Relaxed structures: CdHgS2

Films of CdHgS2 with (11-20) faces were cut to different thicknesses. Each has the bulk's composition, and bare surfaces. The in-plane lattice was held at the bulk's, and all atoms relaxed.

The (11-20) surface of CdHgS2 (P3m1), 4.1 Å film, relaxed in PBEsol (GPAW):
8
Lattice="6.7458 0 0 0 7.1819 0 0 0 15.0732" pbc="T T F"
S 2.428 1.256 6.338
S 5.774 3.542 6.299
Hg 0.12 1.481 7.21
Cd 3.495 3.297 7.186
Hg 0.12 5.072 7.863
Cd 3.495 6.888 7.887
S 2.428 4.847 8.736
S 5.774 7.133 8.774
